Relaxed structures: SO2

Shear strain was applied to SO2 between [001] and [010]. The strain is the decrease of the right angle between them, in hundredths of a radian. Only the atoms relaxed in the strained cells.

SO2 (P212121), relaxed in HSE06+D3 (VASP) (doubtful: two programs disagree under rVV10):
{"group": "P2_12_12_1", "cell": {"a": 4.309, "b": 5.944, "c": 8.829}, "sites": [["O", "4a", 0.1529, 0.5526, 0.0348], ["O", "4a", 0.1787, 0.1187, 0.2473], ["S", "4a", 0.1227, 0.9992, 0.3845]]}

SO2 (P212121), relaxed in r2SCAN+D4 (our DFT code):
{"group": "P2_12_12_1", "cell": {"a": 4.237, "b": 5.7, "c": 8.584}, "sites": [["O", "4a", 0.165, 0.5594, 0.0368], ["O", "4a", 0.1947, 0.1136, 0.2418], ["S", "4a", 0.1233, 0.9934, 0.3858]]}

SO2 (P212121), +1.5% shear strain between [001] and [010], relaxed in HSE06+D3 (VASP):
{"group": "P2_1", "cell": {"a": 5.941, "b": 4.324, "c": 8.81, "beta": 90.86}, "sites": [["O", "2a", 0.1321, 0.6814, 0.2472], ["O", "2a", 0.1966, 0.3425, 0.4634], ["O", "2a", 0.3049, 0.1549, 0.9645], ["O", "2a", 0.3667, 0.8224, 0.7469], ["S", "2a", 0.2502, 0.879, 0.8843], ["S", "2a", 0.2513, 0.6198, 0.3855]]}

SO2 (P212121), +1.5% shear strain between [001] and [010], relaxed in rVV10 (our DFT code):
{"group": "P2_1", "cell": {"a": 5.761, "b": 4.171, "c": 8.513, "beta": 90.86}, "sites": [["O", "2a", 0.133, 0.6921, 0.239], ["O", "2a", 0.196, 0.3261, 0.467], ["O", "2a", 0.3047, 0.1716, 0.9683], ["O", "2a", 0.3664, 0.8116, 0.7391], ["S", "2a", 0.2414, 0.8774, 0.8847], ["S", "2a", 0.2603, 0.6212, 0.3857]]}

SO2 (P212121), +1.5% shear strain between [001] and [010], relaxed in r2SCAN+D3(BJ) (our DFT code):
{"group": "P2_1", "cell": {"a": 5.698, "b": 4.231, "c": 8.566, "beta": 90.86}, "sites": [["O", "2a", 0.1366, 0.6974, 0.2418], ["O", "2a", 0.1906, 0.3331, 0.4625], ["O", "2a", 0.3096, 0.1646, 0.9639], ["O", "2a", 0.3628, 0.8064, 0.7416], ["S", "2a", 0.2436, 0.8762, 0.8853], ["S", "2a", 0.2577, 0.6223, 0.3865]]}

SO2 (P212121), +1.5% shear strain between [001] and [010], relaxed in r2SCAN+D4 (our DFT code):
{"group": "P2_1", "cell": {"a": 5.703, "b": 4.241, "c": 8.575, "beta": 90.86}, "sites": [["O", "2a", 0.1365, 0.6968, 0.2419], ["O", "2a", 0.1904, 0.3331, 0.4624], ["O", "2a", 0.3099, 0.1646, 0.9637], ["O", "2a", 0.3629, 0.8071, 0.7417], ["S", "2a", 0.244, 0.8768, 0.8853], ["S", "2a", 0.2574, 0.6218, 0.3865]]}

SO2 (P212121), +3% shear strain between [001] and [010], relaxed in HSE06+D3 (VASP):
{"group": "P2_1", "cell": {"a": 5.941, "b": 4.324, "c": 8.81, "beta": 91.72}, "sites": [["O", "2a", 0.1318, 0.6836, 0.2473], ["O", "2a", 0.1973, 0.3417, 0.4628], ["O", "2a", 0.3055, 0.1528, 0.9653], ["O", "2a", 0.3659, 0.8245, 0.7465], ["S", "2a", 0.2509, 0.8779, 0.8837], ["S", "2a", 0.2522, 0.6196, 0.386]]}

SO2 (P212121), +3% shear strain between [001] and [010], relaxed in rVV10 (our DFT code):
{"group": "P2_1", "cell": {"a": 5.761, "b": 4.171, "c": 8.514, "beta": 91.72}, "sites": [["O", "2a", 0.1329, 0.694, 0.2389], ["O", "2a", 0.1962, 0.3251, 0.4662], ["O", "2a", 0.3053, 0.1702, 0.9689], ["O", "2a", 0.3659, 0.8135, 0.7389], ["S", "2a", 0.2422, 0.8766, 0.8841], ["S", "2a", 0.2611, 0.6206, 0.3862]]}

SO2 (P212121), +3% shear strain between [001] and [010], relaxed in r2SCAN+D3(BJ) (our DFT code):
{"group": "P2_1", "cell": {"a": 5.698, "b": 4.231, "c": 8.567, "beta": 91.72}, "sites": [["O", "2a", 0.1365, 0.6992, 0.2417], ["O", "2a", 0.1906, 0.3324, 0.4619], ["O", "2a", 0.3099, 0.1632, 0.9645], ["O", "2a", 0.3624, 0.8082, 0.7414], ["S", "2a", 0.2443, 0.8754, 0.8847], ["S", "2a", 0.2584, 0.6218, 0.387]]}

SO2 (P212121), +3% shear strain between [001] and [010], relaxed in r2SCAN+D4 (our DFT code):
{"group": "P2_1", "cell": {"a": 5.704, "b": 4.241, "c": 8.576, "beta": 91.72}, "sites": [["O", "2a", 0.1365, 0.6984, 0.2418], ["O", "2a", 0.1906, 0.3325, 0.4618], ["O", "2a", 0.31, 0.163, 0.9644], ["O", "2a", 0.3624, 0.8089, 0.7415], ["S", "2a", 0.2446, 0.8757, 0.8847], ["S", "2a", 0.2581, 0.6214, 0.3871]]}

SO2 (P212121), +4.5% shear strain between [001] and [010], relaxed in HSE06+D3 (VASP) (doubtful: two programs disagree under rVV10):
{"group": "P2_1", "cell": {"a": 5.942, "b": 4.324, "c": 8.811, "beta": 92.58}, "sites": [["O", "2a", 0.1316, 0.6857, 0.2475], ["O", "2a", 0.198, 0.3407, 0.4623], ["O", "2a", 0.3064, 0.1513, 0.9657], ["O", "2a", 0.3652, 0.826, 0.7463], ["S", "2a", 0.2516, 0.8771, 0.883], ["S", "2a", 0.2532, 0.6191, 0.3866]]}

SO2 (P212121), +4.5% shear strain between [001] and [010], relaxed in rVV10 (our DFT code) (doubtful: two programs disagree under rVV10):
{"group": "P2_1", "cell": {"a": 5.762, "b": 4.171, "c": 8.515, "beta": 92.58}, "sites": [["O", "2a", 0.133, 0.6959, 0.2387], ["O", "2a", 0.1964, 0.3242, 0.4655], ["O", "2a", 0.3058, 0.1688, 0.9695], ["O", "2a", 0.3652, 0.8154, 0.7387], ["S", "2a", 0.243, 0.8757, 0.8835], ["S", "2a", 0.2619, 0.62, 0.3866]]}

SO2 (P212121), +4.5% shear strain between [001] and [010], relaxed in r2SCAN+D3(BJ) (our DFT code) (doubtful: two programs disagree under rVV10):
{"group": "P2_1", "cell": {"a": 5.699, "b": 4.231, "c": 8.568, "beta": 92.58}, "sites": [["O", "2a", 0.1366, 0.7012, 0.2417], ["O", "2a", 0.1904, 0.3313, 0.4611], ["O", "2a", 0.31, 0.1618, 0.9652], ["O", "2a", 0.3618, 0.8101, 0.7413], ["S", "2a", 0.2448, 0.8745, 0.8842], ["S", "2a", 0.2591, 0.6211, 0.3877]]}

SO2 (P212121), +4.5% shear strain between [001] and [010], relaxed in r2SCAN+D4 (our DFT code):
{"group": "P2_1", "cell": {"a": 5.705, "b": 4.241, "c": 8.577, "beta": 92.58}, "sites": [["O", "2a", 0.1364, 0.7003, 0.2418], ["O", "2a", 0.1905, 0.3315, 0.4611], ["O", "2a", 0.3101, 0.1615, 0.9652], ["O", "2a", 0.362, 0.8111, 0.7413], ["S", "2a", 0.2453, 0.8748, 0.8841], ["S", "2a", 0.2587, 0.6208, 0.3877]]}
